Relaxed structures: Sb4AsTe7

In Sb4AsTe7, one As atom in 4 was replaced by Si, P or Ge. All runs used one cell of 48 atoms, in which the atoms and the lattice relaxed.

Sb4AsTe7 (P-3m1), relaxed in rVV10 (our DFT code):
{"group": "P-3m1", "cell": {"a": 4.44, "c": 23.22}, "sites": [["As", "1a", 0, 0, 0], ["Sb", "2d", "1/3", "2/3", 0.5855], ["Sb", "2d", "1/3", "2/3", 0.8434], ["Te", "1b", 0, 0, 0.5], ["Te", "2c", 0, 0, 0.2276], ["Te", "2d", "1/3", "2/3", 0.0691], ["Te", "2d", "1/3", "2/3", 0.3415]]}

Sb4AsTe7 (P-3m1), relaxed in BEEF-vdW (VASP):
{"group": "P-3m1", "cell": {"a": 4.414, "c": 23.87}, "sites": [["As", "1a", 0, 0, 0], ["Sb", "2d", "1/3", "2/3", 0.5833], ["Sb", "2d", "1/3", "2/3", 0.848], ["Te", "1b", 0, 0, 0.5], ["Te", "2c", 0, 0, 0.2206], ["Te", "2d", "1/3", "2/3", 0.0669], ["Te", "2d", "1/3", "2/3", 0.3459]]}

Si substituting for As in Sb4AsTe7 (P-3m1), 1 in 4, relaxed in rVV10 (our DFT code):
{"group": "P-3m1", "cell": {"a": 8.836, "c": 23.403}, "sites": [["As", "3e", 0, 0.5, 0], ["Sb", "2d", "1/3", "2/3", 0.5853], ["Sb", "2d", "1/3", "2/3", 0.8448], ["Sb", "6i", 0.1666, 0.3332, 0.1564], ["Sb", "6i", 0.1667, 0.3334, 0.4146], ["Si", "1a", 0, 0, 0], ["Te", "1b", 0, 0, 0.5], ["Te", "2c", 0, 0, 0.2274], ["Te", "2d", "1/3", "2/3", 0.0691], ["Te", "2d", "1/3", "2/3", 0.3418], ["Te", "3f", 0, 0.5, 0.5], ["Te", "6i", 0.0012, 0.5006, 0.7725], ["Te", "6i", 0.1652, 0.3303, 0.9313], ["Te", "6i", 0.1667, 0.3333, 0.6583]]}

Si substituting for As in Sb4AsTe7 (P-3m1), 1 in 4, relaxed in BEEF-vdW (VASP):
{"group": "P-3m1", "cell": {"a": 8.781, "c": 24.063}, "sites": [["As", "3e", 0, 0.5, 0], ["Sb", "2d", "1/3", "2/3", 0.5831], ["Sb", "2d", "1/3", "2/3", 0.8499], ["Sb", "6i", 0.1667, 0.3333, 0.4169], ["Sb", "6i", 0.1667, 0.3334, 0.1516], ["Si", "1a", 0, 0, 0], ["Te", "1b", 0, 0, 0.5], ["Te", "2c", 0, 0, 0.2199], ["Te", "2d", "1/3", "2/3", 0.0667], ["Te", "2d", "1/3", "2/3", 0.3462], ["Te", "3f", 0, 0.5, 0.5], ["Te", "6i", 0.0021, 0.501, 0.7797], ["Te", "6i", 0.1646, 0.3291, 0.9336], ["Te", "6i", 0.1666, 0.3332, 0.6538]]}

P substituting for As in Sb4AsTe7 (P-3m1), 1 in 4, relaxed in rVV10 (our DFT code):
{"group": "P-3m1", "cell": {"a": 8.862, "c": 23.214}, "sites": [["As", "3e", 0, 0.5, 0], ["P", "1a", 0, 0, 0], ["Sb", "2d", "1/3", "2/3", 0.5855], ["Sb", "2d", "1/3", "2/3", 0.8474], ["Sb", "6i", 0.1665, 0.333, 0.1564], ["Sb", "6i", 0.1668, 0.3336, 0.4142], ["Te", "1b", 0, 0, 0.5], ["Te", "2c", 0, 0, 0.2279], ["Te", "2d", "1/3", "2/3", 0.069], ["Te", "2d", "1/3", "2/3", 0.3407], ["Te", "3f", 0, 0.5, 0.5], ["Te", "6i", 0.0021, 0.501, 0.7735], ["Te", "6i", 0.1637, 0.3274, 0.9322], ["Te", "6i", 0.1668, 0.3336, 0.6589]]}

P substituting for As in Sb4AsTe7 (P-3m1), 1 in 4, relaxed in BEEF-vdW (VASP):
{"group": "P-3m1", "cell": {"a": 8.806, "c": 23.864}, "sites": [["As", "3e", 0, 0.5, 0], ["P", "1a", 0, 0, 0], ["Sb", "2d", "1/3", "2/3", 0.5834], ["Sb", "2d", "1/3", "2/3", 0.8529], ["Sb", "6i", 0.1665, 0.3331, 0.1519], ["Sb", "6i", 0.1668, 0.3335, 0.4164], ["Te", "1b", 0, 0, 0.5], ["Te", "2c", 0, 0, 0.2211], ["Te", "2d", "1/3", "2/3", 0.0669], ["Te", "2d", "1/3", "2/3", 0.3451], ["Te", "3f", 0, 0.5, 0.5], ["Te", "6i", 0.0029, 0.5015, 0.7808], ["Te", "6i", 0.1633, 0.3266, 0.9346], ["Te", "6i", 0.1668, 0.3336, 0.6545]]}

P substituting for As in Sb4AsTe7 (P-3m1), 1 in 4, relaxed in r2SCAN+D3(BJ) (our DFT code):
{"group": "P-3m1", "cell": {"a": 8.633, "c": 23.228}, "sites": [["As", "3e", 0, 0.5, 0], ["P", "1a", 0, 0, 0], ["Sb", "2d", "1/3", "2/3", 0.5839], ["Sb", "2d", "1/3", "2/3", 0.8539], ["Sb", "6i", 0.1666, 0.3332, 0.1513], ["Sb", "6i", 0.1668, 0.3336, 0.4158], ["Te", "1b", 0, 0, 0.5], ["Te", "2c", 0, 0, 0.2224], ["Te", "2d", "1/3", "2/3", 0.0677], ["Te", "2d", "1/3", "2/3", 0.3431], ["Te", "3f", 0, 0.5, 0.5], ["Te", "6i", 0.003, 0.5015, 0.7795], ["Te", "6i", 0.1637, 0.3274, 0.9337], ["Te", "6i", 0.1668, 0.3336, 0.6564]]}

P substituting for As in Sb4AsTe7 (P-3m1), 1 in 4, relaxed in HSE06+D3(BJ) (our DFT code):
{"group": "P-3m1", "cell": {"a": 8.489, "c": 22.294}, "sites": [["As", "3e", 0, 0.5, 0], ["P", "1a", 0, 0, 0], ["Sb", "2d", "1/3", "2/3", 0.5858], ["Sb", "2d", "1/3", "2/3", 0.852], ["Sb", "6i", 0.1667, 0.3333, 0.1541], ["Sb", "6i", 0.1669, 0.3338, 0.4138], ["Te", "1b", 0, 0, 0.5], ["Te", "2c", 0, 0, 0.2284], ["Te", "2d", "1/3", "2/3", 0.0692], ["Te", "2d", "1/3", "2/3", 0.3379], ["Te", "3f", 0, 0.5, 0.5], ["Te", "6i", 0.0034, 0.5017, 0.7738], ["Te", "6i", 0.1631, 0.3262, 0.9326], ["Te", "6i", 0.1669, 0.3337, 0.6613]]}

Ge substituting for As in Sb4AsTe7 (P-3m1), 1 in 4, relaxed in rVV10 (our DFT code):
{"group": "P-3m1", "cell": {"a": 8.85, "c": 23.402}, "sites": [["As", "3e", 0, 0.5, 0], ["Ge", "1a", 0, 0, 0], ["Sb", "2d", "1/3", "2/3", 0.5853], ["Sb", "2d", "1/3", "2/3", 0.8428], ["Sb", "6i", 0.1666, 0.3333, 0.4149], ["Sb", "6i", 0.1668, 0.3336, 0.1567], ["Te", "1b", 0, 0, 0.5], ["Te", "2c", 0, 0, 0.2273], ["Te", "2d", "1/3", "2/3", 0.0692], ["Te", "2d", "1/3", "2/3", 0.3425], ["Te", "3f", 0, 0.5, 0.5], ["Te", "6i", 0.0006, 0.5003, 0.2282], ["Te", "6i", 0.1666, 0.3331, 0.658], ["Te", "6i", 0.1682, 0.3363, 0.9303]]}

Ge substituting for As in Sb4AsTe7 (P-3m1), 1 in 4, relaxed in BEEF-vdW (VASP):
{"group": "P-3m1", "cell": {"a": 8.8, "c": 24.043}, "sites": [["As", "3e", 0, 0.5, 0], ["Ge", "1a", 0, 0, 0], ["Sb", "2d", "1/3", "2/3", 0.5831], ["Sb", "2d", "1/3", "2/3", 0.8472], ["Sb", "6i", 0.1666, 0.3333, 0.4171], ["Sb", "6i", 0.1669, 0.3338, 0.1521], ["Te", "1b", 0, 0, 0.5], ["Te", "2c", 0, 0, 0.22], ["Te", "2d", "1/3", "2/3", 0.067], ["Te", "2d", "1/3", "2/3", 0.3468], ["Te", "3f", 0, 0.5, 0.5], ["Te", "6i", 0.001, 0.5005, 0.2214], ["Te", "6i", 0.1666, 0.3331, 0.6536], ["Te", "6i", 0.1685, 0.337, 0.9323]]}

Ge substituting for As in Sb4AsTe7 (P-3m1), 1 in 4, relaxed in r2SCAN+D3(BJ) (our DFT code):
{"group": "P-3m1", "cell": {"a": 8.618, "c": 23.436}, "sites": [["As", "3e", 0, 0.5, 0], ["Ge", "1a", 0, 0, 0], ["Sb", "2d", "1/3", "2/3", 0.5837], ["Sb", "2d", "1/3", "2/3", 0.8467], ["Sb", "6i", 0.1666, 0.3333, 0.4165], ["Sb", "6i", 0.1668, 0.3336, 0.1508], ["Te", "1b", 0, 0, 0.5], ["Te", "2c", 0, 0, 0.2206], ["Te", "2d", "1/3", "2/3", 0.0675], ["Te", "2d", "1/3", "2/3", 0.3449], ["Te", "3f", 0, 0.5, 0.5], ["Te", "6i", 0.0006, 0.5003, 0.2226], ["Te", "6i", 0.1665, 0.3331, 0.6555], ["Te", "6i", 0.1673, 0.3346, 0.9317]]}
